Trigonal PtNi2Si6 from first principles

This crystal was built from CoNi2Si6 (P-3m1; itself made from NiSi2 by substitution) by replacing Co by Pt.

How was it computed?
Structure relaxed by PBE in the program GPAW. Relaxed separately: the machine-learned potential SevenNet-0 and rVV10 (VASP).

Computing times, on virtual CPUs of a shared server
Method | k-points | One run
PBE (GPAW) | 10×10×3 | 2 min on 2 CPUs
rVV10 (VASP) | 10×10×3 | not given
r2SCAN (Quantum ESPRESSO) | 10×10×3 | not given
SevenNet-0 | n/a | under 1 s on 1 CPU
One run is the wall time to compute the 9-atom cell from scratch, at fixed geometry with those k-points, plus any analysis of its bands, orbitals and charges, which differs between methods.

The density of states is a broadened average over interpolated bands, and can be 20% or more from the value at the Fermi level itself. The properties listed below are for a state with no moment on Ni.

What does the calculation predict?
Method | Formation energy (eV/atom) | Volume per atom (Å³) | Bulk modulus (GPa) | Density of states at E_F (states/eV per atom)
PBE | −0.343 | 14.55 | n/a | 0.30
SevenNet-0 | −0.402 | 14.19 | 157 | n/a
rVV10 | −0.233 | 14.84 | n/a | 0.31

It has no band gap in PBE.

What is known of its stability?
At 0 K, SevenNet-0 finds no imaginary vibration in a supercell of 36 atoms.

Where are the atoms?
The crystal is trigonal (P-3m1). Its primitive cell in extended XYZ format, in Å:
9
Lattice="1.9695 -3.4113 0 1.9695 3.4113 0 0 0 9.7464" pbc="T T T"
Si 0 0 7.437
Si 1.97 -1.137 5.84
Si 1.97 1.137 3.907
Si 0 0 2.31
Si 1.97 -1.137 0.792
Si 1.97 1.137 8.954
Pt 0 0 4.873
Ni 1.97 -1.137 8.17
Ni 1.97 1.137 1.576